Computed properties of BaScCu2Si2 (P-3m1)

BaScCu2Si2 was modelled from BaCaCu2Si2 (P-3m1) by replacing Ca by Sc.

The geometry is from r2SCAN (500 eV cutoff) under symmetry constraints. Values from the hybrid HSE06 follow a separate relaxation.

Computing times, on virtual CPUs of a shared Intel Xeon server
Method | k-points | One run
r2SCAN | 11×11×5 | 2.9 min on 1 CPU
r2SCAN+SOC | 11×11×5 | 3.6 min on 2 CPUs
HSE06 | 9×9×4 | 2.9 min on 4 CPUs
HISS | 9×9×4 | 2.7 min on 4 CPUs
One run is the wall time to compute the 6-atom cell from scratch, at fixed geometry with those k-points, plus any analysis of its bands, orbitals and charges, which differs between methods.

The plasma energy is the unscreened one, from the bands' slopes on the Fermi surface, which was sampled on a fine grid of its own, and not on the k-mesh. It is not the plasmon's energy, which is shifted by transitions between bands. Among metals that have been measured, Drude fits to optical data mostly come within 10% of such values for simple and noble metals. They are up to about 40% lower for transition metals and their compounds, and lower still for strongly correlated ones. The mean over directions is a root mean square. The resistivity is only the part that phonons cause in a perfect, ordered crystal, by the Boltzmann equation with harmonic phonons and no thermal expansion. In tests, half of 74 compounds measured 1.1 to 2 times r2SCAN's value, or 1.2 to 2.1 times PBEsol's, in part from their defects. A quarter measured more, carbides often several times as much, and a few about a third less than was computed. The mean over directions is the inverse of the mean conductivity, and is near a polycrystal's value. HSE06 tends to make a metal's bands too wide and its moments too large, so a GGA is often nearer to measurement.

The crystal is trigonal (P-3m1). Its primitive cell in extended XYZ format, in Å:
6
Lattice="4.2159 0 0 -2.108 3.6511 0 0 0 7.8146" pbc="T T T"
Si 0 2.434 5.371
Si 2.108 1.217 2.444
Sc 0 0 3.907
Cu 0 2.434 2.636
Cu 2.108 1.217 5.179
Ba 0 0 0

Property | r2SCAN | HSE06
Formation energy (eV/atom) | −0.551 | −0.527
Volume per atom (Å³) | 20.05 | 20.24
Resistivity from phonons at 300 K (mean over directions), in μΩ cm | 29.8 | n/a
Drude plasma energy (mean over directions), in eV | 3.24 | n/a

It has no band gap in r2SCAN. It has none in HSE06 or HISS either.

At 0 K, r2SCAN finds no imaginary vibration in a supercell of 192 atoms.